Tetragonal CdSc2Zr from first principles

This crystal was derived from MgSc2Zr (P4/mmm) by replacing Mg by Cd.

Method
r2SCAN: meta-GGA DFT (VASP), gave the structure
HSE06: hybrid DFT (VASP), at the r2SCAN geometry
PBEsol: plane-wave DFT (GPAW), relaxed for itself
SevenNet-l3i5: machine-learned potential, relaxed for itself

Computing times, on virtual CPUs of a shared Intel Xeon server
Method | k-points | One run
r2SCAN (VASP) | 12×12×4 | not given
PBEsol (GPAW) | 12×12×4 | 5.8 min on 2 CPUs
HSE06 (VASP) | 10×10×4 | not given
SevenNet-l3i5 | n/a | under 1 s on 1 CPU
One run is the wall time to compute the 4-atom cell from scratch, at fixed geometry with those k-points, plus any analysis of its bands, orbitals and charges, which differs between methods. HSE06 (VASP) takes its exact exchange from every second k-point along each axis.

The Fermi velocity is from interpolated bands, which at times puts it 10 to 20% too low. HSE06 tends to make a metal's bands too wide and its moments too large, so a GGA is often nearer to measurement. The density of states is a broadened average over interpolated bands, and can be 20% or more from the value at the Fermi level itself.

Structure
Tetragonal, P4/mmm (No. 123), with a = 3.297 Å, c = 8.434 Å
Cd 1c (1/2, 1/2, 0)
Sc 2g (0, 0, 0.241)
Zr 1d (1/2, 1/2, 1/2)

Properties
Formation energy (eV/atom): r2SCAN gives −0.189, PBEsol gives −0.191, SevenNet-l3i5 gives −0.130
Volume per atom (Å³): r2SCAN gives 22.93, PBEsol gives 21.83, SevenNet-l3i5 gives 23.45
Bulk modulus (GPa): SevenNet-l3i5 gives 51
Density of states at E_F (states/eV per atom): r2SCAN gives 0.95, HSE06 gives 0.53, PBEsol gives 1.05
Mean Fermi velocity (10⁵ m/s): r2SCAN gives 2.6, HSE06 gives 3.9, PBEsol gives 2.4

It has no band gap in r2SCAN, and the states at the Fermi level are mainly Sc d and Zr d. It has none in HSE06 either.

Stability
At 0 K, SevenNet-l3i5 finds no imaginary vibration in a supercell of 64 atoms.